Relaxed structures: PtSTe

One point defect at a time was put into PtSTe: Pt-on-S antisite; Pt vacancy. The perfect cell has 27 atoms. Its lattice was held, and the atoms relaxed.

A neutral Pt-on-S antisite in PtSTe (P3m1), 27-atom cell, relaxed in PBE+D3(BJ) (VASP):
{"group": "R3m", "cell": {"a": 11.515, "c": 14.182}, "sites": [["Pt", "3a", 0, 0, 0.9998], ["Pt", "9b", 0.2194, 0.4388, 0.772], ["Pt", "9b", 0.2209, 0.1105, 0.7731], ["Pt", "9b", 0.222, 0.4439, 0.1035], ["S", "3a", 0, 0, 0.3558], ["S", "3a", 0, 0, 0.6945], ["S", "18c", 0.001, 0.3363, 0.3583], ["Te", "9b", 0.1045, 0.2091, 0.8814], ["Te", "9b", 0.1087, 0.2173, 0.1993], ["Te", "9b", 0.1111, 0.5555, 0.2039]]}

A neutral Pt vacancy in PtSTe (P3m1), 27-atom cell, relaxed in PBE+D3(BJ) (VASP):
{"group": "R3m", "cell": {"a": 11.515, "c": 14.182}, "sites": [["Pt", "3a", 0, 0, 0.3315], ["Pt", "3a", 0, 0, 0.6626], ["Pt", "18c", 0.0009, 0.3305, 0.3278], ["S", "9b", 0.0693, 0.5346, 0.5656], ["S", "9b", 0.1099, 0.2197, 0.5793], ["S", "9b", 0.1106, 0.2212, 0.2502], ["Te", "9b", 0.2164, 0.1082, 0.0907], ["Te", "9b", 0.2216, 0.1108, 0.4323], ["Te", "9b", 0.2217, 0.1108, 0.7636]]}
